Relaxed structures: In4PAs3

In In4PAs3, every In atom was replaced by Al or Ga. Each began in the structure of In4PAs3, and the atoms and the lattice relaxed within its symmetry.

In4PAs3 (P-4m2), relaxed in r2SCAN (our DFT code):
{"group": "P-4m2", "cell": {"a": 4.286, "c": 12.098}, "sites": [["As", "1d", 0, 0, 0.5], ["As", "2f", 0.5, 0.5, 0.2459], ["In", "2g", 0, 0.5, 0.1189], ["In", "2g", 0, 0.5, 0.6272], ["P", "1a", 0, 0, 0]]}

In4PAs3 (P-4m2), relaxed in r2SCAN-L (VASP):
{"group": "P-4m2", "cell": {"a": 4.297, "c": 12.129}, "sites": [["As", "1d", 0, 0, 0.5], ["As", "2f", 0.5, 0.5, 0.2455], ["In", "2g", 0, 0.5, 0.1187], ["In", "2g", 0, 0.5, 0.6275], ["P", "1a", 0, 0, 0]]}

Al4PAs3 (P-4m2), relaxed in r2SCAN (our DFT code):
{"group": "P-4m2", "cell": {"a": 3.981, "c": 11.243}, "sites": [["Al", "2g", 0, 0.5, 0.1188], ["Al", "2g", 0, 0.5, 0.6272], ["As", "1d", 0, 0, 0.5], ["As", "2f", 0.5, 0.5, 0.2457], ["P", "1a", 0, 0, 0]]}

Al4PAs3 (P-4m2), relaxed in r2SCAN-L (VASP):
{"group": "P-4m2", "cell": {"a": 3.975, "c": 11.219}, "sites": [["Al", "2g", 0, 0.5, 0.1185], ["Al", "2g", 0, 0.5, 0.6275], ["As", "1d", 0, 0, 0.5], ["As", "2f", 0.5, 0.5, 0.2455], ["P", "1a", 0, 0, 0]]}

Ga4PAs3 (P-4m2), relaxed in r2SCAN (our DFT code):
{"group": "P-4m2", "cell": {"a": 3.971, "c": 11.21}, "sites": [["As", "1d", 0, 0, 0.5], ["As", "2f", 0.5, 0.5, 0.2458], ["Ga", "2g", 0, 0.5, 0.1186], ["Ga", "2g", 0, 0.5, 0.6272], ["P", "1a", 0, 0, 0]]}

Ga4PAs3 (P-4m2), relaxed in r2SCAN-L (VASP):
{"group": "P-4m2", "cell": {"a": 3.977, "c": 11.221}, "sites": [["As", "1d", 0, 0, 0.5], ["As", "2f", 0.5, 0.5, 0.2455], ["Ga", "2g", 0, 0.5, 0.118], ["Ga", "2g", 0, 0.5, 0.6271], ["P", "1a", 0, 0, 0]]}

Ga4PAs3 (P-4m2), held on the lattice of In4PAs3, relaxed in r2SCAN (our DFT code):
{"group": "P-4m2", "cell": {"a": 4.286, "c": 12.098}, "sites": [["As", "1d", 0, 0, 0.5], ["As", "2f", 0.5, 0.5, 0.2458], ["Ga", "2g", 0, 0.5, 0.119], ["Ga", "2g", 0, 0.5, 0.6273], ["P", "1a", 0, 0, 0]]}

Ga4PAs3 (P-4m2), held on the lattice of In4PAs3, relaxed in PBEsol (our DFT code):
{"group": "P-4m2", "cell": {"a": 4.271, "c": 12.054}, "sites": [["As", "1d", 0, 0, 0.5], ["As", "2f", 0.5, 0.5, 0.2456], ["Ga", "2g", 0, 0.5, 0.1187], ["Ga", "2g", 0, 0.5, 0.6274], ["P", "1a", 0, 0, 0]]}

Ga4PAs3 (P-4m2), held on the lattice of In4PAs3, relaxed in r2SCAN-L (VASP):
{"group": "P-4m2", "cell": {"a": 4.298, "c": 12.129}, "sites": [["As", "1d", 0, 0, 0.5], ["As", "2f", 0.5, 0.5, 0.2457], ["Ga", "2g", 0, 0.5, 0.118], ["Ga", "2g", 0, 0.5, 0.6264], ["P", "1a", 0, 0, 0]]}
